Relaxed structures: HfO2

The amount of Cu in HfO2 was varied, by putting it in place of one Hf atom in cells of 24 and 12 atoms. In each cell the atoms and the lattice relaxed.

Cu substituting for Hf in HfO2 (Pnma), 12.5% Cu, spin-polarized, relaxed in r2SCAN:
24
Lattice="-5.5885 3.2571 0.0394 5.5885 3.2571 -0.0394 0.0451 -3.2571 -6.5221" pbc="T T T"
O 0.805 -0.812 -6.021
O 0.805 2.441 -6.021
Hf -1.322 -0.808 -5.8
Hf -1.322 2.437 -5.8
O 2.755 0.814 -5.355
O -2.967 0.814 -5.35
O -0.057 0.814 -4.509
O -0.193 4.071 -4.309
Hf 1.502 -0.861 -4.017
Hf 1.502 2.49 -4.017
O 3.638 2.589 -3.665
O -1.951 2.296 -3.626
O 2.1 0.814 -2.859
Cu -1.024 0.814 -2.838
O 1.715 4.071 -2.689
Hf -1.405 4.071 -2.54
O 0.12 -0.6 -2.31
O 0.12 2.229 -2.31
O 2.81 2.348 -0.936
O -2.779 2.537 -0.896
Hf 1.304 0.814 -0.77
Hf 1.556 4.071 -0.651
O -0.713 4.071 -0.589
O -0.868 0.814 -0.429

Cu substituting for Hf in HfO2 (Pnma), 12.5% Cu, spin-polarized, relaxed in PBEsol:
24
Lattice="-5.5633 3.2398 0.0385 5.5633 3.2398 -0.0385 0.044 -3.2398 -6.506" pbc="T T T"
O 0.804 -0.812 -6.012
O 0.804 2.432 -6.012
Hf -1.315 -0.801 -5.77
Hf -1.315 2.42 -5.77
O -2.944 0.81 -5.341
O 2.737 0.81 -5.335
O -0.06 0.81 -4.497
O -0.198 4.05 -4.314
Hf 1.49 -0.851 -4.018
Hf 1.49 2.471 -4.018
O 3.617 2.57 -3.651
O -1.947 2.29 -3.613
Cu -1.023 0.81 -2.81
O 2.077 0.81 -2.847
O 1.711 4.05 -2.691
Hf -1.404 4.05 -2.514
O 0.125 -0.626 -2.3
O 0.125 2.246 -2.3
O 2.807 2.331 -0.94
O -2.757 2.529 -0.901
Hf 1.297 0.81 -0.779
Hf 1.545 4.05 -0.659
O -0.706 4.05 -0.571
O -0.868 0.81 -0.448

Cu substituting for Hf in HfO2 (Pnma), 25% Cu, spin-polarized, relaxed in r2SCAN:
12
Lattice="0 -3.2682 0 -5.8243 0 0.2462 0.2849 0 -6.2507" pbc="T T T"
O -4.862 -0.817 -5.484
Hf -1.211 -0.817 -5.527
O -2.854 -2.451 -4.956
O -0.208 -2.451 -4.312
Hf -3.926 -0.817 -3.619
O -1.812 -0.817 -3.314
Cu -0.871 -2.451 -2.593
O -3.691 -2.451 -2.494
O -5.411 -0.817 -1.983
O -0.92 -2.451 -0.63
O -3.076 -0.817 -0.616
Hf -4.395 -2.451 -0.499

Cu substituting for Hf in HfO2 (Pnma), 25% Cu, spin-polarized, relaxed in PBEsol:
12
Lattice="0 -3.25 0 -5.7612 0 0.2419 0.2763 0 -6.2732" pbc="T T T"
O -4.817 -0.813 -5.523
Hf -1.205 -0.813 -5.541
O -2.82 -2.438 -4.975
O -0.169 -2.438 -4.316
Hf -3.921 -0.813 -3.648
O -1.801 -0.813 -3.338
Cu -0.873 -2.438 -2.596
O -3.644 -2.438 -2.507
O -5.355 -0.813 -1.984
O -0.909 -2.438 -0.622
O -3.036 -0.813 -0.623
Hf -4.358 -2.438 -0.515
